Relaxed structures: CaCdF4

Films of CaCdF4 with (100) faces were cut to different thicknesses. Each has the bulk's composition, and bare surfaces. Indices refer to the conventional cell of the ordered crystal (Pmmn). On the cubic axes of the simpler crystal in which Ca and Cd aren't told apart, (100) is of the type {110}. The in-plane lattice was held at the bulk's, and all atoms relaxed.

The (100) surface of CaCdF4 (Pmmn), 3.9 Å film, relaxed in PBE (VASP):
12
Lattice="5.5056 0 0 0 7.7952 0 0 0 14.9438" pbc="T T F"
F 1.28 4.837 6.396
F 4.225 4.837 6.396
F 1.282 1.004 6.491
F 4.223 1.004 6.491
Cd 0 2.941 6.819
Ca 0 6.803 6.771
Cd 2.753 4.854 8.124
Ca 2.753 0.992 8.173
F 1.472 2.958 8.547
F 4.033 2.958 8.547
F 1.471 6.791 8.453
F 4.035 6.791 8.453

The (100) surface of CaCdF4 (Pmmn), 5.8 Å film, relaxed in PBE (VASP):
18
Lattice="5.5056 0 0 0 7.7952 0 0 0 16.8876" pbc="T T F"
F 1.297 0.995 6.491
F 4.209 0.995 6.491
F 1.302 4.853 6.487
F 4.203 4.853 6.487
Cd 0 2.927 6.619
Ca 0 6.821 6.622
Ca 2.753 0.996 8.444
F 1.414 2.921 8.444
F 4.092 2.921 8.444
Cd 2.753 4.844 8.444
F 1.385 6.824 8.444
F 4.12 6.824 8.444
Cd 0 2.927 10.268
Ca 0 6.821 10.265
F 1.297 0.995 10.397
F 4.209 0.995 10.397
F 1.302 4.853 10.401
F 4.203 4.853 10.401

The (100) surface of CaCdF4 (Pmmn), 7.8 Å film, relaxed in PBE (VASP):
24
Lattice="5.5056 0 0 0 7.7952 0 0 0 18.8314" pbc="T T F"
F 1.297 1.003 6.472
F 4.209 1.003 6.472
F 1.299 4.837 6.47
F 4.206 4.837 6.47
Cd 0 2.92 6.694
Ca 0 6.822 6.67
Ca 2.753 0.985 8.32
Cd 2.753 4.849 8.309
F 1.388 6.833 8.446
F 4.118 6.833 8.446
F 1.396 2.907 8.518
F 4.11 2.907 8.518
F 1.357 4.888 10.314
F 4.149 4.888 10.314
F 1.365 0.962 10.386
F 4.14 0.962 10.386
Cd 0 2.946 10.522
Ca 0 6.811 10.511
Cd 2.753 4.876 12.138
Ca 2.753 0.973 12.161
F 1.453 2.959 12.361
F 4.052 2.959 12.361
F 1.456 6.792 12.359
F 4.05 6.792 12.359
